Relaxed structures: KLiTlSb

In KLiTlSb, every Sb atom was replaced by P, As or Bi. Each began in the structure of KLiTlSb, and the atoms and the lattice relaxed within its symmetry.

KLiTlSb (R3m), relaxed in PBEsol (VASP):
{"group": "R3m", "cell": {"a": 4.706, "c": 19.644}, "sites": [["K", "3a", 0, 0, 0.0024], ["Li", "3a", 0, 0, 0.2063], ["Sb", "3a", 0, 0, 0.5456], ["Tl", "3a", 0, 0, 0.7926]]}

KLiTlSb (R3m), relaxed in LDA (GPAW):
{"group": "R3m", "cell": {"a": 4.627, "c": 19.05}, "sites": [["K", "3a", 0, 0, 0.996], ["Li", "3a", 0, 0, 0.7938], ["Sb", "3a", 0, 0, 0.4546], ["Tl", "3a", 0, 0, 0.2088]]}

KLiTlSb (R3m), relaxed in r2SCAN (GPAW):
{"group": "R3m", "cell": {"a": 4.73, "c": 20.001}, "sites": [["K", "3a", 0, 0, 0.0017], ["Li", "3a", 0, 0, 0.2071], ["Sb", "3a", 0, 0, 0.5456], ["Tl", "3a", 0, 0, 0.7925]]}

KLiTlSb (R3m), relaxed in CAM-B3LYP (VASP):
{"group": "R3m", "cell": {"a": 4.69, "c": 20.78}, "sites": [["K", "3a", 0, 0, 0.9973], ["Li", "3a", 0, 0, 0.2089], ["Sb", "3a", 0, 0, 0.5462], ["Tl", "3a", 0, 0, 0.7945]]}

KLiTlSb (R3m), relaxed in PBEsol+D3(BJ) (SIESTA):
{"group": "R3m", "cell": {"a": 4.7, "c": 18.25}, "sites": [["K", "3a", 0, 0, 0.9954], ["Li", "3a", 0, 0, 0.7911], ["Sb", "3a", 0, 0, 0.4537], ["Tl", "3a", 0, 0, 0.2129]]}

KLiTlP (R3m), relaxed in LDA (GPAW):
{"group": "R3m", "cell": {"a": 4.183, "c": 19.505}, "sites": [["K", "3a", 0, 0, 0.9959], ["Li", "3a", 0, 0, 0.2101], ["P", "3a", 0, 0, 0.545], ["Tl", "3a", 0, 0, 0.7959]]}

KLiTlP (R3m), relaxed in CAM-B3LYP (VASP):
{"group": "R3m", "cell": {"a": 4.238, "c": 20.617}, "sites": [["K", "3a", 0, 0, 0.9922], ["Li", "3a", 0, 0, 0.212], ["P", "3a", 0, 0, 0.5452], ["Tl", "3a", 0, 0, 0.7975]]}

KLiTlP (R3m), relaxed in HSE06 (VASP):
{"group": "R3m", "cell": {"a": 4.261, "c": 20.552}, "sites": [["K", "3a", 0, 0, 0.0074], ["Li", "3a", 0, 0, 0.7887], ["P", "3a", 0, 0, 0.4548], ["Tl", "3a", 0, 0, 0.2022]]}

KLiTlP (R3m), relaxed in PBEsol+D3(BJ) (SIESTA):
{"group": "R3m", "cell": {"a": 4.204, "c": 19.32}, "sites": [["K", "3a", 0, 0, 0.9957], ["Li", "3a", 0, 0, 0.2116], ["P", "3a", 0, 0, 0.5461], ["Tl", "3a", 0, 0, 0.7935]]}

KLiTlAs (R3m), relaxed in LDA (GPAW):
{"group": "R3m", "cell": {"a": 4.312, "c": 19.426}, "sites": [["As", "3a", 0, 0, 0.5458], ["K", "3a", 0, 0, 0.998], ["Li", "3a", 0, 0, 0.2083], ["Tl", "3a", 0, 0, 0.7948]]}

KLiTlAs (R3m), relaxed in HSE06 (VASP):
{"group": "R3m", "cell": {"a": 4.395, "c": 20.598}, "sites": [["As", "3a", 0, 0, 0.4541], ["K", "3a", 0, 0, 0.0058], ["Li", "3a", 0, 0, 0.79], ["Tl", "3a", 0, 0, 0.2032]]}

KLiTlAs (R3m), relaxed in PBEsol+D3(BJ) (SIESTA):
{"group": "R3m", "cell": {"a": 4.343, "c": 19.125}, "sites": [["As", "3a", 0, 0, 0.547], ["K", "3a", 0, 0, 0.998], ["Li", "3a", 0, 0, 0.2099], ["Tl", "3a", 0, 0, 0.7921]]}

KLiTlBi (R3m), relaxed in LDA (GPAW):
{"group": "R3m", "cell": {"a": 4.757, "c": 18.663}, "sites": [["Bi", "3a", 0, 0, 0.5461], ["K", "3a", 0, 0, 0.0067], ["Li", "3a", 0, 0, 0.2045], ["Tl", "3a", 0, 0, 0.7896]]}

KLiTlBi (R3m), relaxed in r2SCAN (GPAW):
{"group": "R3m", "cell": {"a": 4.854, "c": 19.784}, "sites": [["Bi", "3a", 0, 0, 0.4539], ["K", "3a", 0, 0, 0.9957], ["Li", "3a", 0, 0, 0.7949], ["Tl", "3a", 0, 0, 0.2087]]}

KLiTlBi (R3m), relaxed in HSE06 (VASP):
{"group": "R3m", "cell": {"a": 4.848, "c": 20.186}, "sites": [["Bi", "3a", 0, 0, 0.5463], ["K", "3a", 0, 0, 0.002], ["Li", "3a", 0, 0, 0.206], ["Tl", "3a", 0, 0, 0.7926]]}

KLiTlBi (R3m), relaxed in PBEsol+D3(BJ) (SIESTA) (doubtful: it relaxed to a cell whose proportions differ from the given one's by over 8%):
{"group": "R3m", "cell": {"a": 4.852, "c": 17.566}, "sites": [["Bi", "3a", 0, 0, 0.5468], ["K", "3a", 0, 0, 0.0072], ["Li", "3a", 0, 0, 0.2084], ["Tl", "3a", 0, 0, 0.7844]]}

KLiTlAs (R3m), held on the lattice of KLiTlSb, relaxed in PBEsol (VASP):
{"group": "R3m", "cell": {"a": 4.706, "c": 19.644}, "sites": [["As", "3a", 0, 0, 0.5454], ["K", "3a", 0, 0, 0.996], ["Li", "3a", 0, 0, 0.207], ["Tl", "3a", 0, 0, 0.7986]]}

KLiTlAs (R3m), held on the lattice of KLiTlSb, relaxed in LDA (GPAW):
{"group": "R3m", "cell": {"a": 4.627, "c": 19.054}, "sites": [["As", "3a", 0, 0, 0.545], ["K", "3a", 0, 0, 0.9982], ["Li", "3a", 0, 0, 0.2066], ["Tl", "3a", 0, 0, 0.7972]]}

KLiTlAs (R3m), held on the lattice of KLiTlSb, relaxed in CAM-B3LYP (VASP) (doubtful: it relaxed to a cell whose proportions differ from the given one's by over 8%):
{"group": "R3m", "cell": {"a": 4.629, "c": 20.977}, "sites": [["As", "3a", 0, 0, 0.5473], ["K", "3a", 0, 0, 0.989], ["Li", "3a", 0, 0, 0.2102], ["Tl", "3a", 0, 0, 0.8004]]}

KLiTlAs (R3m), held on the lattice of KLiTlSb, relaxed in HSE06 (VASP):
{"group": "R3m", "cell": {"a": 4.721, "c": 20.505}, "sites": [["As", "3a", 0, 0, 0.5465], ["K", "3a", 0, 0, 0.9915], ["Li", "3a", 0, 0, 0.2089], ["Tl", "3a", 0, 0, 0.8001]]}

KLiTlAs (R3m), held on the lattice of KLiTlSb, relaxed in PBEsol+D3(BJ) (SIESTA):
{"group": "R3m", "cell": {"a": 4.697, "c": 18.277}, "sites": [["As", "3a", 0, 0, 0.5458], ["K", "3a", 0, 0, 0.9993], ["Li", "3a", 0, 0, 0.2089], ["Tl", "3a", 0, 0, 0.7929]]}
